Monoclinic Ta3HfNbC5 from first principles

This crystal was derived from Ta3Nb2N5 (Cm; itself made from TaN by substitution) by replacing N by C, then replacing 50% of the Nb by Hf in an ordered pattern.

Method
We optimised the atoms and lattice with plane-wave PBEsol in VASP, keeping the symmetry. We then ran LAK (VASP) on the result. For comparison we relaxed it with the machine-learned potential MACE-MPA-0.

Computing times, on virtual CPUs of a shared server
Method | k-points | One run
PBEsol (VASP) | 11×6×11 | 3.4 min on 4 CPUs
LAK (VASP) | 11×6×11 | 5.4 min on 6 CPUs
MACE-MPA-0 | n/a | under 1 s on 1 CPU
One run is the wall time to compute the 10-atom cell from scratch, at fixed geometry with those k-points, plus any analysis of its bands, orbitals and charges, which differs between methods.

The density of states is a broadened average over interpolated bands, and can be 20% or more from the value at the Fermi level itself. The formation energy's elemental references include diamond-cubic C.

Structure
The crystal is monoclinic (Cm). Its primitive cell in POSCAR format:
Ta3HfNbC5
1.0
0 3.0599 0
5.9843 0 -0.0591
-0.3824 -1.53 -6.3496
C Hf Nb Ta
5 1 1 3
Direct
0.5309 0.1237 0.0618
0.1373 0.5396 0.2747
0.7343 0.931 0.4686
0.3322 0.3257 0.6644
0.9304 0.7433 0.8607
0.5026 0.5074 0.0051
0.7017 0.2996 0.4035
0.8979 0.0912 0.7957
0.1027 0.9127 0.2054
0.2967 0.6924 0.5934

Properties
Property | PBEsol | MACE-MPA-0 | LAK
Formation energy (eV/atom) | −0.226 | −0.246 | n/a
Volume per atom (Å³) | 11.63 | 11.99 | n/a
Bulk modulus (GPa) | n/a | 271 | n/a
Density of states within 0.4 eV of E_F (states/eV per atom) | 0.64 | n/a | 0.56

It has no band gap in PBEsol.

Stability
At 0 K, MACE-MPA-0 finds no imaginary vibration in a supercell of 20 atoms.